Relaxed structures from a DFT study of interstitial Si in LiTaO3 (R3c)

They can include metastable forms and reference structures, such as a clean host or a free molecule. Learned potentials proposed many of the starting structures, and made any amorphous part.

A periodic cell (Li38O114SiTa38, charge +3, atomic moments summing to 0.7 μB), relaxed in r2SCAN:
191
Lattice="7.706 10.3812 4.6005 12.8434 -1.483 -4.6005 -5.1374 11.8642 -4.6005" pbc="T T T"
O 5.994 10.356 -7.678
O 8.57 11.612 -7.576
O 8.395 8.903 -7.463
Li 10.31 8.869 -6.844
Li 7.711 13.332 -6.85
Li 5.136 8.895 -6.467
Ta 10.305 5.925 -6.159
Ta 2.566 10.421 -6.182
Ta 7.742 10.36 -6.182
Ta 10.266 14.801 -6.203
O 6.781 5.745 -5.266
O 1.585 9.047 -5.266
O 7.043 11.896 -5.266
O 12.186 3.009 -5.212
O 9.277 4.62 -5.21
O 11.945 5.723 -5.209
O 4.504 7.467 -5.225
O 9.658 7.471 -5.231
O 6.689 9.063 -5.225
O 11.836 9.069 -5.226
O -0.903 10.171 -5.236
O 4.215 10.158 -5.225
O 9.331 10.189 -5.206
O 1.919 11.882 -5.206
O 12.205 11.921 -5.217
O 4.109 13.525 -5.229
O 9.261 13.489 -5.236
O 6.769 14.62 -5.211
O 11.908 14.607 -5.236
O 9.597 16.329 -5.196
O 11.835 17.811 -5.16
Li 10.268 3.038 -4.56
Li 2.564 7.394 -4.577
Li 7.722 7.418 -4.577
Li 12.849 7.415 -4.563
Li -0.003 11.865 -4.56
Li 5.122 11.873 -4.576
Li 10.277 11.861 -4.561
Li 12.884 16.209 -4.631
Li 7.642 16.269 -4.56
Ta 12.842 19.277 -4.473
Ta 10.231 0.126 -3.879
Ta 12.841 4.439 -3.863
Ta 7.695 4.453 -3.895
Ta 0.01 8.901 -3.895
Ta 5.136 8.895 -3.854
Ta 10.29 8.877 -3.864
Ta -2.586 13.341 -3.899
Ta 7.704 13.332 -3.895
Ta 2.575 13.368 -3.863
Ta 12.847 13.36 -3.9
Ta 10.184 17.694 -3.879
Ta 15.543 17.766 -3.879
O 13.679 17.804 -3.076
O 11.147 19.29 -3.077
O 13.476 14.944 -2.976
O 8.639 -0.149 -2.862
O 5.786 1.513 -2.913
O 10.956 1.543 -2.881
O 3.567 3.115 -2.926
O 8.715 3.144 -2.933
O 13.844 3.109 -2.92
O 6.052 4.236 -2.925
O 11.191 4.247 -2.914
O 3.196 5.978 -2.939
O 8.341 5.989 -2.942
O 13.505 5.962 -2.907
O 1.017 7.573 -2.942
O 6.116 7.587 -2.875
O 11.296 7.567 -2.917
O -1.634 8.672 -2.933
O 3.513 8.702 -2.875
O 8.633 8.674 -2.938
O 13.797 8.668 -2.919
O 0.641 10.433 -2.926
O 5.779 10.398 -2.875
O 10.926 10.427 -2.926
O 16.062 10.422 -2.916
O -1.582 12.025 -2.913
O 3.579 12.035 -2.938
O 8.714 12.019 -2.926
O 13.848 12.039 -2.927
O 0.915 13.145 -2.925
O 6.051 13.124 -2.941
O 11.205 13.15 -2.913
O 16.32 13.146 -2.92
O -1.943 14.869 -2.927
O 3.207 14.894 -2.917
O 8.328 14.871 -2.933
O 16.408 16.43 -2.88
O 1.003 16.511 -2.919
O 6.134 16.464 -2.914
O 11.219 16.452 -2.862
O 3.491 17.61 -2.906
O 8.594 17.613 -2.881
Li -0.003 5.924 -2.268
Li 5.12 5.926 -2.309
Li 10.279 5.93 -2.268
Li 15.44 5.947 -2.253
Li 2.572 10.392 -2.307
Li 7.714 10.366 -2.309
Li 12.845 10.362 -2.276
Li 0.011 14.837 -2.276
Li 5.132 14.831 -2.268
Li 7.708 1.525 -2.243
Li 10.233 14.809 -2.244
Li 15.395 14.828 -2.249
Li 7.712 19.289 -2.249
Ta 5.14 2.93 -1.605
Ta -0.036 2.963 -1.574
Ta 10.261 2.992 -1.559
Ta 2.526 7.397 -1.576
Ta 7.738 7.384 -1.577
Ta 12.86 7.381 -1.574
Ta -0.032 11.875 -1.605
Ta 5.144 11.905 -1.576
Ta 10.301 11.882 -1.606
Ta 15.392 11.881 -1.603
Ta 2.585 16.341 -1.574
Ta 7.685 16.285 -1.559
Ta 12.807 16.288 -1.582
Ta 5.163 20.766 -1.602
Li 5.136 8.896 -0.901
O 4.21 7.184 -0.665
O 7.082 8.949 -0.664
O 4.117 10.553 -0.664
O 1.941 0.04 -0.636
O 4.118 1.641 -0.617
O 1.622 2.738 -0.623
O 6.773 2.746 -0.625
O 4.479 4.481 -0.621
O 9.617 4.514 -0.609
O 1.556 6.065 -0.619
O 6.711 6.083 -0.62
O 11.847 6.08 -0.611
O 9.378 7.211 -0.62
O 14.511 7.173 -0.618
O 1.913 8.938 -0.621
O 12.227 8.932 -0.623
O 17.214 9.018 -0.56
O 9.287 10.534 -0.622
O 19.507 10.537 -0.617
O 14.403 10.557 -0.636
O 11.928 11.641 -0.617
O 1.643 11.671 -0.623
O 6.784 11.666 -0.62
O 17.049 11.697 -0.596
O 4.474 13.412 -0.621
O 9.643 13.388 -0.626
O 14.757 13.408 -0.636
O 1.56 15.018 -0.623
O 6.69 14.966 -0.609
O 11.865 14.997 -0.606
O 4.22 16.115 -0.611
O 9.347 16.073 -0.63
O 7.068 17.829 -0.61
O 1.941 17.875 -0.617
O 4.175 19.424 -0.594
O 1.772 20.619 -0.56
Li 0.066 0.083 -0.029
Li 2.529 4.421 0.008
Li 7.698 4.45 0.037
Li 10.315 8.874 0.007
Li 15.302 8.909 -0.031
Li 7.704 13.337 0.037
Li 12.84 13.341 0.04
Li 2.565 13.39 0.006
Li 5.204 17.76 0.041
Ta 5.097 5.867 0.656
Ta 10.278 5.932 0.737
Ta 2.532 10.443 0.655
Ta 7.778 10.376 0.655
Ta 12.854 10.366 0.701
Ta 5.13 14.83 0.737
Ta 10.249 14.822 0.737
O 5.803 7.498 1.592
O 3.592 9.017 1.592
O 13.911 9.03 1.625
O 6.013 10.172 1.592
O 3.489 5.732 1.686
O 10.931 7.466 1.68
O 8.701 9.052 1.685
O 11.209 10.16 1.674
O 8.315 11.89 1.681
O 6.117 13.495 1.694
O 8.611 14.607 1.684
O 5.789 16.357 1.686
Si 5.136 8.896 2.057
Li 7.673 7.429 2.349
Li 5.137 11.827 2.347
Li 10.259 11.866 2.324

A periodic cell (Li38O114SiTa38, charge +4), relaxed in r2SCAN:
191
Lattice="7.706 10.3812 4.6005 12.8434 -1.483 -4.6005 -5.1374 11.8642 -4.6005" pbc="T T T"
Li 7.686 10.354 -9.171
O 8.357 8.971 -7.523
O 6.162 10.549 -7.507
O 8.687 11.674 -7.483
Li 5.135 8.902 -6.867
Li 10.279 8.918 -6.899
Li 7.693 13.352 -6.824
Ta 10.303 5.968 -6.196
Ta 2.549 10.359 -6.21
Ta 7.702 10.357 -6.151
Ta 10.273 14.827 -6.176
O 4.075 13.457 -5.282
O 12.218 2.998 -5.21
O 9.289 4.62 -5.231
O 6.789 5.747 -5.204
O 11.925 5.712 -5.218
O 4.487 7.499 -5.218
O 9.633 7.469 -5.22
O 1.548 9.05 -5.231
O 11.853 9.043 -5.24
O 6.688 9.068 -5.2
O 4.152 10.215 -5.187
O 9.379 10.169 -5.236
O -0.817 10.525 -5.152
O 7.075 11.915 -5.22
O 12.187 11.919 -5.211
O 9.263 13.513 -5.225
O 6.765 14.617 -5.213
O 11.908 14.613 -5.181
O 9.641 16.348 -5.217
O 11.839 17.957 -5.204
O 1.577 11.844 -5.146
Li 10.291 2.946 -4.592
Li 2.592 7.421 -4.576
Li 7.699 7.426 -4.554
Li 5.167 11.846 -4.58
Li 7.694 16.322 -4.58
Li 12.838 16.323 -4.553
Li 12.847 7.396 -4.543
Li 10.251 11.87 -4.54
Si -0.011 11.88 -4.327
Ta 10.274 -0.003 -3.857
Ta 12.869 4.435 -3.886
Ta 7.779 4.478 -3.939
Ta -0.008 8.822 -3.934
Ta 5.122 8.911 -3.854
Ta 10.244 8.892 -3.856
Ta 7.691 13.335 -3.875
Ta -2.644 13.411 -3.93
Ta 2.668 13.376 -3.943
Li 0.043 14.832 -3.869
Ta 10.278 17.78 -3.887
Ta 15.419 17.809 -3.86
Ta 12.851 13.377 -3.782
O 0.594 10.597 -3.113
O -1.416 12.004 -3.109
O 0.809 13.078 -3.11
O 5.828 1.523 -2.989
O 8.614 -0.196 -2.876
O 10.912 1.526 -2.908
O 3.549 3.088 -2.907
O 8.714 3.145 -2.928
O 13.869 3.095 -2.938
O 11.203 4.232 -2.907
O 6.067 4.257 -2.942
O 3.195 5.984 -2.909
O 8.349 5.989 -2.913
O 13.488 5.96 -2.91
O 0.979 7.628 -2.901
O 6.127 7.595 -2.9
O 11.282 7.576 -2.93
O -1.634 8.731 -2.926
O 3.471 8.692 -2.909
O 8.616 8.692 -2.904
O 13.771 8.68 -2.929
O 5.773 10.449 -2.926
O 10.909 10.431 -2.928
O 16.057 10.425 -2.927
O 3.541 12.022 -2.929
O 8.704 12.03 -2.917
O 13.84 12.015 -2.9
O 6.041 13.143 -2.928
O 16.337 13.135 -2.918
O 11.187 13.151 -2.896
O -1.798 14.841 -2.93
O 3.183 14.836 -2.903
O 8.333 14.888 -2.902
O 13.509 14.889 -2.874
O 0.939 16.364 -2.917
O 6.124 16.489 -2.9
O 11.291 16.482 -2.909
O 16.435 16.482 -2.929
O 3.46 17.564 -2.922
O 8.627 17.576 -2.93
O 13.779 17.599 -2.905
O 10.884 19.332 -2.881
Li 7.746 1.522 -2.427
Li 7.744 19.242 -2.399
Li 15.421 5.924 -2.265
Li 5.14 5.966 -2.284
Li 10.284 5.953 -2.26
Li 2.559 10.395 -2.292
Li 7.693 10.387 -2.269
Li 12.838 10.366 -2.278
Li 10.275 14.832 -2.272
Li 15.435 14.837 -2.289
Li -0.006 5.918 -2.239
Li 5.14 14.831 -2.23
Ta 5.195 2.983 -1.803
Li -0.053 14.887 -1.813
Ta -0.028 2.957 -1.599
Ta 10.295 3.005 -1.609
Ta 2.585 7.423 -1.564
Ta 7.691 7.403 -1.561
Ta 12.848 7.4 -1.59
Ta 17.989 7.415 -1.556
Ta 5.122 11.868 -1.574
Ta 10.261 11.854 -1.57
Ta 15.426 11.85 -1.571
Ta 2.546 16.324 -1.561
Ta 7.705 16.295 -1.608
Ta 5.117 20.799 -1.61
Ta -0.003 11.87 -1.473
Ta 12.839 16.346 -1.549
O 1.725 2.757 -0.656
O 7.036 17.93 -0.664
O 1.929 0.082 -0.626
O 6.746 2.752 -0.612
O 4.523 4.348 -0.576
O 9.63 4.482 -0.597
O 1.557 6.101 -0.626
O 6.681 6.067 -0.625
O 11.818 6.106 -0.61
O 4.215 7.161 -0.609
O 9.334 7.209 -0.59
O 14.487 7.196 -0.615
O 7.056 8.932 -0.593
O 12.196 8.944 -0.64
O 17.343 8.93 -0.59
O 1.917 8.96 -0.632
O 4.128 10.538 -0.623
O 9.256 10.538 -0.611
O 14.416 10.528 -0.634
O 19.566 10.544 -0.59
O 17.07 11.637 -0.611
O 1.662 11.675 -0.647
O 6.771 11.653 -0.611
O 11.921 11.652 -0.638
O 4.503 13.403 -0.617
O 9.633 13.4 -0.614
O 14.79 13.397 -0.623
O 1.533 14.99 -0.602
O 6.697 15.02 -0.611
O 11.841 15.011 -0.598
O 4.189 16.09 -0.619
O 9.33 16.121 -0.595
O 1.933 17.851 -0.614
O 4.192 19.482 -0.591
O 1.666 20.541 -0.628
O 4.381 1.416 -0.537
Li 12.861 13.333 -0.146
Li 2.588 4.488 -0.016
Li 7.713 4.464 -0.015
Li 5.135 8.896 0.043
Li 10.271 8.912 -0.001
Li 15.395 8.888 0.001
Li 7.704 13.351 0.016
Li 5.101 17.785 0.013
Li 2.584 13.365 0.054
Ta 5.142 5.924 0.735
Ta 10.265 5.946 0.737
Ta 12.833 10.347 0.677
Ta 2.591 10.358 0.738
Ta 7.679 10.39 0.709
Ta 5.131 14.843 0.73
Ta 10.253 14.843 0.713
O 11.191 10.19 1.649
O 3.485 5.706 1.668
O 5.786 7.417 1.706
O 10.932 7.47 1.727
O 3.584 9.04 1.681
O 13.838 9.044 1.65
O 8.728 9.092 1.72
O 6.051 10.156 1.69
O 8.334 11.912 1.679
O 6.147 13.514 1.703
O 8.631 14.622 1.693
O 5.789 16.378 1.666
Li 10.217 11.84 2.207
Li 7.705 7.421 2.342
Li 5.126 11.857 2.335

A periodic cell (Li16O48SiTa16, charge +4), relaxed in r2SCAN:
81
Lattice="5.1374 -8.8982 0 -5.1374 -8.8982 0 -5.1374 -2.9661 -9.201" pbc="T T T"
Li -2.578 -16.331 -9.174
Li -5.168 -11.853 -9.175
Li 0.003 -11.839 -9.164
Ta -5.097 -14.79 -8.534
Ta -2.583 -10.447 -8.536
Ta -5.208 -5.894 -8.529
Ta -7.719 -10.379 -8.327
O -4.175 -16.096 -7.479
O -1.681 -15.041 -7.512
O -6.813 -14.924 -7.517
O -4.491 -13.274 -7.512
O -1.56 -11.72 -7.515
O -4.164 -10.581 -7.475
O -1.83 -8.891 -7.518
O -4.231 -7.32 -7.519
O -4.531 -4.452 -7.484
O -4.222 -19.504 -7.403
O -6.7 -11.685 -7.397
O -7.09 -8.844 -7.402
Li -5.056 -17.804 -6.949
Li -2.576 -13.346 -6.88
Li -7.752 -13.25 -6.939
Li -5.207 -8.965 -6.94
Ta -2.578 -7.416 -6.61
Ta -2.572 -16.232 -6.168
Ta -5.087 -11.92 -6.167
Ta -0.096 -11.885 -6.165
O -3.678 -17.582 -5.22
O -3.241 -14.75 -5.185
O -1.031 -13.217 -5.186
O -3.471 -12.063 -5.173
O -5.694 -10.277 -5.216
O -3.507 -3.277 -5.215
O -6.112 -13.176 -5.136
O -0.671 -10.369 -5.139
O -3.426 -8.567 -5.053
O -6.105 -7.587 -5.128
O -1.154 -7.562 -5.053
O -3.16 -6.1 -5.047
Li -7.719 -10.374 -4.836
Li -5.132 -14.833 -4.609
Li -0.014 -14.809 -4.628
Li -2.609 -10.376 -4.591
Ta -2.582 -13.342 -3.853
Ta -5.205 -8.941 -3.901
Ta 0.055 -8.914 -3.898
Si -2.58 -7.405 -3.945
Ta -2.599 -4.372 -3.9
O -1.832 -8.768 -3.003
O -4.127 -7.383 -2.996
O -1.779 -6.085 -2.995
O -1.648 -17.966 -2.874
O -1.531 -14.643 -2.871
O -4.229 -13.597 -2.871
O 0.946 -13.544 -2.872
O -1.967 -11.784 -2.875
O -4.159 -10.193 -2.884
O 0.962 -10.224 -2.881
O 0.623 -7.389 -2.888
O -1.91 -2.933 -2.884
Li -2.566 -16.266 -2.306
Li -5.125 -11.894 -2.311
Li -0.055 -11.853 -2.298
Li -2.582 -7.41 -1.653
Ta 0.039 -14.804 -1.554
Ta -2.634 -10.351 -1.552
Ta 2.557 -10.379 -1.594
Ta -0.019 -5.988 -1.551
Li -2.58 -13.347 -0.757
O -0.995 -16.159 -0.65
O -0.678 -4.414 -0.658
O -0.626 -13.305 -0.601
O -3.594 -11.679 -0.609
O 1.567 -11.696 -0.598
O -0.936 -10.562 -0.65
O 1.907 -8.865 -0.596
O 1.613 -6.159 -0.6
O -0.948 -1.676 -0.593
O -3.201 -8.848 -0.512
O -1.027 -7.24 -0.514
O -3.513 -6.158 -0.506

A periodic cell (Li38O114SiTa38, charge +4), relaxed in r2SCAN:
191
Lattice="7.706 10.3812 4.6005 12.8434 -1.483 -4.6005 -5.1374 11.8642 -4.6005" pbc="T T T"
O 8.349 8.965 -7.562
O 6.176 10.54 -7.531
O 8.685 11.708 -7.492
Li 5.151 8.911 -6.885
Li 10.25 8.904 -6.872
Li 7.726 13.35 -6.85
Ta 10.323 5.971 -6.21
Ta 2.579 10.409 -6.184
Ta 7.711 10.363 -6.173
Ta 10.294 14.875 -6.17
O 9.293 13.509 -5.264
O 12.213 2.99 -5.217
O 9.296 4.621 -5.232
O 6.791 5.747 -5.219
O 11.941 5.703 -5.225
O 4.486 7.491 -5.216
O 9.652 7.468 -5.226
O 1.584 9.079 -5.216
O 6.709 9.062 -5.216
O 11.865 9.076 -5.217
O -0.905 10.177 -5.245
O 4.221 10.203 -5.213
O 9.373 10.155 -5.24
O 1.913 11.947 -5.227
O 7.084 11.917 -5.245
O 12.211 11.911 -5.175
O 4.059 13.569 -5.245
O 6.778 14.627 -5.232
O 11.918 14.616 -5.176
O 9.639 16.334 -5.218
O 11.819 17.952 -5.24
Li 10.31 2.95 -4.618
Li 2.567 7.449 -4.62
Li 7.707 7.428 -4.574
Li 12.843 7.408 -4.556
Li 0.007 11.848 -4.646
Li 5.195 11.872 -4.597
Li 10.266 11.851 -4.577
Li 7.705 16.321 -4.556
Li 12.84 16.331 -4.579
Li 15.392 20.711 -4.597
Ta 7.796 4.478 -3.965
Si 0.003 14.831 -3.994
Ta 10.309 -0.005 -3.88
Ta 12.886 4.409 -3.912
Ta 5.13 8.927 -3.88
Ta 10.251 8.897 -3.86
Ta 0.017 8.954 -3.912
Ta -2.607 13.289 -3.926
Ta 2.643 13.342 -3.926
Ta 7.715 13.349 -3.895
Ta 10.29 17.821 -3.86
Ta 15.413 17.791 -3.896
Ta 12.845 13.348 -3.793
O 13.924 3.073 -2.975
O 0.655 10.522 -2.976
O 6.048 13.125 -2.961
O 0.769 13.497 -3.036
O -1.537 14.834 -3.037
O 0.774 16.163 -3.037
O 3.407 17.553 -2.975
O 8.652 -0.221 -2.921
O 5.876 1.487 -2.949
O 10.914 1.53 -2.906
O 3.491 3.069 -2.947
O 8.689 3.142 -2.923
O 11.214 4.234 -2.937
O 6.054 4.343 -2.947
O 13.499 5.94 -2.914
O 3.214 5.952 -2.923
O 8.353 5.988 -2.927
O 1.006 7.593 -2.937
O 6.144 7.6 -2.922
O 11.289 7.571 -2.938
O -1.614 8.718 -2.914
O 3.498 8.686 -2.905
O 8.623 8.695 -2.905
O 13.77 8.67 -2.936
O 10.911 10.433 -2.927
O 16.05 10.434 -2.937
O 5.77 10.456 -2.93
O -1.566 12.025 -2.929
O 3.504 12.047 -2.891
O 8.723 12.031 -2.936
O 16.338 13.129 -2.926
O 3.218 14.877 -2.929
O 8.332 14.888 -2.936
O 6.104 16.487 -2.914
O 11.29 16.482 -2.926
O 16.437 16.487 -2.936
O 8.623 17.584 -2.937
O 13.768 17.58 -2.935
O 10.927 19.331 -2.907
O 13.824 12.027 -2.845
O 11.213 13.163 -2.844
O 13.501 14.856 -2.845
Li 7.806 1.436 -2.381
Li 5.132 6.039 -2.379
Li -0.02 5.922 -2.293
Li 10.281 5.956 -2.293
Li 15.434 5.953 -2.27
Li 7.692 10.384 -2.281
Li 12.84 10.353 -2.328
Li 5.148 14.805 -2.272
Li 15.442 14.84 -2.329
Li 10.256 14.851 -2.327
Li 7.728 19.264 -2.295
Li 2.561 10.396 -2.247
Ta 5.141 2.966 -2.053
Li 0.002 14.831 -1.719
Ta 0.024 2.946 -1.585
Ta 10.314 3.011 -1.633
Ta 2.515 7.424 -1.636
Ta 7.681 7.408 -1.584
Ta 12.857 7.357 -1.61
Ta 17.966 7.424 -1.574
Ta 10.243 11.841 -1.571
Ta 15.453 11.846 -1.571
Ta -0.044 11.856 -1.568
Ta 5.155 11.875 -1.572
Ta 2.603 16.278 -1.568
Ta 7.652 16.333 -1.61
Ta 12.845 16.356 -1.57
Ta 5.16 20.71 -1.635
O 1.641 11.674 -0.664
Li 12.847 13.347 -0.727
O 1.918 17.829 -0.663
O 2.018 0.086 -0.646
O 1.688 2.755 -0.629
O 9.624 4.508 -0.644
O 1.565 6.079 -0.643
O 6.683 6.062 -0.628
O 11.816 6.091 -0.624
O 4.207 7.114 -0.645
O 9.33 7.213 -0.615
O 14.49 7.189 -0.627
O 1.931 8.936 -0.633
O 7.036 8.932 -0.612
O 12.201 8.921 -0.633
O 17.342 8.942 -0.615
O 9.253 10.519 -0.617
O 14.43 10.527 -0.618
O 19.574 10.527 -0.613
O 4.125 10.553 -0.642
O 11.914 11.638 -0.626
O 6.783 11.658 -0.616
O 17.093 11.651 -0.618
O 4.503 13.418 -0.639
O 9.614 13.386 -0.617
O 14.794 13.394 -0.625
O 1.564 15.002 -0.575
O 6.69 15.004 -0.627
O 11.833 15.011 -0.624
O 4.193 16.118 -0.616
O 9.336 16.119 -0.633
O 7.075 17.869 -0.625
O 4.143 19.449 -0.633
O 1.643 20.537 -0.643
O 4.329 1.787 -0.488
O 6.568 2.854 -0.488
O 4.523 4.26 -0.49
Li 2.556 4.453 -0.052
Li 7.72 4.461 -0.048
Li 5.102 8.935 -0.013
Li 10.248 8.879 -0.018
Li 15.428 8.893 0.027
Li 2.587 13.344 0.022
Li 7.7 13.339 0.028
Li 5.147 17.799 0.044
Ta 12.829 10.291 0.635
Ta 10.208 14.889 0.636
Ta 10.222 5.918 0.689
Ta 5.11 5.997 0.673
Ta 2.567 10.385 0.705
Ta 7.687 10.358 0.719
Ta 5.155 14.808 0.74
O 3.592 9.053 1.641
O 3.495 5.729 1.671
O 5.801 7.393 1.707
O 10.906 7.455 1.662
O 8.714 9.067 1.694
O 13.857 9.055 1.673
O 6.045 10.15 1.675
O 11.223 10.187 1.677
O 8.331 11.9 1.678
O 6.145 13.501 1.693
O 8.622 14.62 1.673
O 5.784 16.37 1.663
Li 10.188 11.804 2.22
Li 5.144 11.848 2.319
Li 7.701 7.4 2.352

A periodic cell (Li16O48SiTa16, charge +4), relaxed in HSE06:
81
Lattice="5.1374 -8.8982 0 -5.1374 -8.8982 0 -5.1374 -2.9661 -9.201" pbc="T T T"
Li -5.098 -11.859 -9.194
Ta -5.056 -14.856 -8.487
Ta -2.569 -10.483 -8.525
Ta -5.141 -6.011 -8.491
Ta -7.72 -10.429 -8.352
O -1.534 -11.768 -7.562
O -4.197 -10.674 -7.559
O -1.889 -8.916 -7.608
O -4.105 -16.172 -7.487
O -6.744 -15.091 -7.524
O -1.622 -15.123 -7.502
O -4.466 -13.353 -7.461
O -7.065 -8.901 -7.453
O -4.141 -7.343 -7.488
O -4.531 -4.486 -7.477
O -4.21 -19.528 -7.396
O -6.687 -11.733 -7.426
Li -5.122 -17.817 -7.026
Li -2.514 -13.408 -6.979
Li -5.137 -9.013 -6.993
Li -2.566 -4.497 -6.839
Ta -2.488 -7.485 -6.388
Ta -2.548 -16.341 -6.201
Ta -0.045 -11.984 -6.193
Ta -5.12 -11.884 -6.175
O -3.575 -17.701 -5.232
O -3.215 -14.793 -5.228
O -1.048 -13.264 -5.228
O -6.084 -13.185 -5.175
O -5.728 -10.336 -5.239
O -6.024 -7.657 -5.195
O -0.937 -7.727 -5.217
O -3.113 -6.074 -5.182
O -3.552 -3.298 -5.198
O -3.38 -11.787 -5.114
O -0.976 -10.49 -5.107
O -3.303 -9.017 -5.111
Li -0.024 -5.982 -4.634
Li -5.064 -5.943 -4.631
Li -2.54 -1.606 -4.63
Si -2.558 -10.429 -4.29
Ta -2.582 -13.484 -3.884
Ta -5.18 -8.893 -3.913
Ta 0.11 -8.946 -3.93
Li -2.487 -7.448 -3.851
Ta -2.562 -4.513 -3.88
O -1.979 -11.727 -3.073
O -3.957 -10.289 -3.079
O -1.734 -9.257 -3.08
O -1.552 -18.083 -2.885
O -1.566 -14.666 -2.881
O -4.214 -13.646 -2.926
O 0.946 -13.645 -2.923
O 1.038 -10.282 -2.942
O 0.587 -7.489 -2.889
O -4.38 -7.444 -2.922
O -1.615 -5.912 -2.911
O -1.919 -2.999 -2.921
Li -5.112 -11.936 -2.355
Li 0.009 -11.929 -2.379
Li 2.573 -7.474 -2.195
Li -2.62 -7.409 -1.783
Ta 0.032 -14.87 -1.554
Ta 2.595 -10.477 -1.588
Ta -0.032 -6.004 -1.56
Ta -2.554 -10.428 -1.443
O -1.005 -16.194 -0.664
O 1.972 -8.929 -0.652
O -0.584 -13.333 -0.621
O -3.531 -11.779 -0.605
O 1.599 -11.752 -0.586
O -0.894 -10.611 -0.611
O -3.208 -8.912 -0.557
O -1.053 -7.291 -0.567
O 1.617 -6.246 -0.646
O -0.625 -4.474 -0.603
O -0.897 -1.791 -0.62
O -3.517 -6.225 -0.525
Li -2.524 -13.482 -0.153
Li 5.084 -8.951 -0.006
Li -2.55 -4.527 -0.011

A periodic cell (Li16O48SiTa16, charge +2), relaxed in HSE06:
81
Lattice="5.1374 -8.8982 0 -5.1374 -8.8982 0 -5.1374 -2.9661 -9.201" pbc="T T T"
Ta -2.568 -13.35 -9.186
Ta -5.223 -14.922 -8.476
Ta -7.71 -10.382 -8.535
Ta -2.603 -10.265 -8.478
Ta -5.027 -5.963 -8.475
O -1.73 -14.895 -7.69
O -4.333 -13.298 -7.683
O -1.644 -11.845 -7.681
O -7.117 -8.83 -7.554
O -4.201 -19.544 -7.549
O -6.84 -15.018 -7.483
O -6.662 -11.661 -7.547
O -1.878 -8.819 -7.48
O -4.126 -7.311 -7.483
O -4.216 -16.141 -7.432
O -4.164 -10.525 -7.436
O -4.46 -4.477 -7.439
Li -7.685 -13.303 -6.892
Li -5.187 -8.904 -6.884
Li 0.027 -8.942 -6.88
Li -2.567 -13.351 -6.505
Ta -2.593 -16.294 -6.209
Ta -5.099 -11.865 -6.216
Ta -0.018 -11.904 -6.214
Ta -2.569 -7.419 -6.17
Li -7.701 -10.389 -5.377
O -3.572 -17.604 -5.275
O -6.144 -13.181 -5.295
O -5.743 -10.353 -5.277
O -0.635 -10.332 -5.301
O -6.059 -7.627 -5.299
O -3.526 -3.197 -5.271
O -3.174 -14.766 -5.225
O -1.034 -13.17 -5.222
O -3.491 -12.111 -5.221
O -3.557 -8.74 -5.194
O -0.93 -7.611 -5.192
O -3.22 -5.905 -5.189
Li -5.121 -14.8 -4.607
Li -0.036 -14.838 -4.609
Li -2.544 -10.415 -4.612
Ta -5.1 -8.906 -3.938
Ta -0.022 -8.868 -3.933
Ta -2.592 -4.484 -3.939
Ta -2.572 -13.35 -3.826
O -1.706 -18.014 -3.078
O 1.034 -10.267 -3.067
O -1.903 -2.87 -3.071
O -1.57 -14.67 -2.91
O -4.217 -13.553 -2.915
O 0.946 -13.555 -2.919
O -1.923 -11.816 -2.917
O -4.148 -10.2 -2.917
O -1.61 -9.146 -2.932
O -4.547 -7.382 -2.934
O 0.633 -7.387 -2.926
O -1.552 -5.722 -2.931
Si 2.568 -10.384 -2.465
Li 0.05 -11.846 -2.259
Li 2.563 -7.47 -2.261
Li -2.571 -7.419 -2.32
Li -0.048 -2.938 -2.253
Ta -0.012 -14.848 -1.604
Ta -2.555 -10.393 -1.599
Ta -0.008 -5.919 -1.602
O -1.025 -16.132 -0.625
O -0.671 -13.324 -0.602
O -3.539 -11.72 -0.601
O -0.938 -10.619 -0.616
O -3.172 -8.853 -0.648
O -1.016 -7.223 -0.643
O -3.514 -6.168 -0.642
O 1.64 -6.103 -0.599
O -0.612 -4.395 -0.629
O 1.52 -11.889 -0.503
O 1.784 -8.724 -0.5
O -0.736 -1.632 -0.503
Li -2.528 -4.555 -0.05
Li -2.571 -13.346 -0.038
Li -0.114 -8.882 -0.044
Li -5.063 -8.811 -0.044
